Relaxed structures: ScTaO4

Films of ScTaO4 with (110) faces were cut to different thicknesses. Each has the bulk's composition, and bare surfaces. Indices refer to the conventional cell of the ordered crystal (I41md). On the tetragonal axes of the simpler crystal in which Sc and Ta aren't told apart, (110) is of the type {100}. The in-plane lattice was held at the bulk's, and all atoms relaxed.

The (110) surface of ScTaO4 (I41md), 4.8 Å film, relaxed in PBEsol (Quantum ESPRESSO):
12
Lattice="5.6788 0.0015 0 -2.2371 5.2196 0 0 0 17.2651" pbc="T T F"
O -0.673 2.198 6.45
O 1.394 4.768 6.49
Ta 3.877 1.102 7.447
Sc -0.089 3.828 7.477
O 2.043 0.698 8.151
O 3.773 3.069 8.416
O 4.892 0.459 8.849
O 0.925 3.308 9.114
Sc 1.03 1.218 9.788
Ta 2.758 3.712 9.819
O 2.512 2.158 10.775
O -1.791 4.808 10.815

The (110) surface of ScTaO4 (I41md), 7.1 Å film, relaxed in PBEsol (Quantum ESPRESSO):
18
Lattice="5.6788 0.0015 0 -2.2371 5.2196 0 0 0 19.6435" pbc="T T F"
O -0.771 2.235 6.446
O 1.3 4.88 6.505
Sc -0.239 3.909 7.41
Ta 3.791 1.183 7.512
O 1.976 0.738 8.182
O 3.674 3.166 8.4
O 4.849 0.476 8.914
O 0.925 3.226 8.931
Sc 0.865 1.313 9.822
Ta 2.509 3.806 9.822
O 2.6 2.122 10.712
O -1.474 4.644 10.73
O 1.461 4.624 11.244
O -0.101 2.107 11.461
Ta -0.408 3.95 12.132
Sc 3.686 1.321 12.234
O 3.972 3.118 13.138
O 2.358 0.172 13.198

The (110) surface of ScTaO4 (I41md), 9.5 Å film, relaxed in PBEsol (Quantum ESPRESSO):
24
Lattice="5.6788 0.0015 0 -2.2371 5.2196 0 0 0 22.0219" pbc="T T F"
O -0.729 2.211 6.445
O 1.363 4.824 6.489
Sc -0.151 3.86 7.432
Ta 3.844 1.132 7.486
O 2.018 0.7 8.139
O 3.721 3.091 8.441
O 4.889 0.438 8.89
O 1.01 3.234 8.936
Sc 0.944 1.277 9.756
Ta 2.654 3.783 9.857
O -1.464 4.647 10.74
O 2.552 2.131 10.761
O -0.288 2.13 11.261
O 1.376 4.648 11.282
Ta -0.186 3.782 12.165
Sc 3.784 1.278 12.266
O 2.05 0.437 13.132
O 3.849 3.234 13.085
O 0.881 3.09 13.581
O 4.857 0.701 13.883
Ta 1.004 1.131 14.536
Sc 2.689 3.86 14.59
O -1.477 4.823 15.533
O 2.11 2.211 15.577
